Relaxed structures: SrF2

In SrF2, one Sr atom in 8 was replaced by Ag or In. All runs used one cell of 24 atoms, in which the atoms and the lattice relaxed.

Ag substituting for Sr in SrF2 (Fm-3m), 1 in 8, spin-polarized, relaxed in PBEsol (Quantum ESPRESSO):
{"group": "R-3m", "cell": {"a": 8.171, "c": 19.389}, "sites": [["Ag", "3a", 0, 0, 0], ["F", "6c", 0, 0, 0.1095], ["F", "6c", 0, 0, 0.3761], ["F", "18h", 0.005, 0.5025, 0.3738], ["F", "18h", 0.0068, 0.5034, 0.8717], ["Sr", "3b", 0, 0, 0.5], ["Sr", "9d", 0, 0.5, 0.5], ["Sr", "9e", 0, 0.5, 0]]}

In substituting for Sr in SrF2 (Fm-3m), 1 in 8, spin-polarized, relaxed in r2SCAN (VASP):
{"group": "Fm-3m", "cell": {"a": 11.553}, "sites": [["F", "32f", 0.1233, 0.1233, 0.1233], ["F", "32f", 0.1253, 0.1253, 0.3747], ["In", "4a", 0, 0, 0], ["Sr", "4b", 0, 0, 0.5], ["Sr", "24d", 0, 0.25, 0.25]]}
